TiTa2Ni3 (P-3)

The starting structure is that of NiTi (P-3), with the Ti on one of its sites replaced by Ta.

VASP relaxed the atoms and the lattice in PBE, with PBE PAW potentials (Ti_pv, Ni_pv, Ta_pv), a 520 eV cutoff, Gaussian smearing of 0.1 eV and 4×4×5 k-points along the computed cell's own vectors. The spins are collinear and spin–orbit coupling is left out, so no moment has an orbital part. An atom's moment is the part within a sphere round it, so the atoms' moments needn't add up to the cell's.

Computing times, on virtual CPUs of a shared server
Method | k-points | Work | Runs | Total CPU time
PBE (VASP) | 4×4×5 | 1 cell of 18 atoms, relaxed | 4 | 2.8 h
A total includes any relaxation, mostly from another method's geometry, and further runs for band edges, spin states, other properties or references, whose cells and meshes can differ.

A machine-learned potential finds that the relaxed structure, once disturbed, distorts and gains about 16 meV per atom or more. The PBE formation energy is against the pure elements, each relaxed by the same method, and has no fitted corrections. In a test on known compounds, such values lay typically 0.05 eV per atom from measured enthalpies, and over 0.18 in one case of ten. It doesn't show whether the crystal is stable against other compounds.

The crystal is trigonal, P-3 (No. 147), with a = 7.365 Å, c = 5.406 Å. These and the sites are of the conventional cell, and the computed one has 18 atoms.

Element | Site | Position | Spin moment in PBE (μB)
Ti | 1a | 0, 0, 0 | 0.00
Ti | 2d | 1/3, 2/3, 0.0680 | 0.00
Ni | 1b | 0, 0, 1/2 | 0.00
Ni | 2d | 2/3, 1/3, 0.3860 | 0.00
Ni | 6g | 0.3454, 0.3127, 0.1305 | 0.00
Ta | 6g | 0.0169, 0.3455, 0.3557 | 0.00

Property | Method and value
Net spin moment of the 18-atom cell | PBE gives 0.00 μB
Formation energy | PBE gives −0.233 eV/atom
Volume | PBE gives 14.11 Å³ per atom

In PBE the state given has no atom with a moment of 0.1 μB or more, and no gap or one of under 0.1 eV. Its spins started with sizes of 1.5 μB on Ni. The crystal was first relaxed from a start with parallel spins, and two other patterns of signs were then tried at that geometry. Both ended with much the same moments as the first. An order that wasn't tried may lie lower. The relaxation kept the symmetry of the atoms and their starting spins. Any distortions of under 0.02 Å were then averaged out.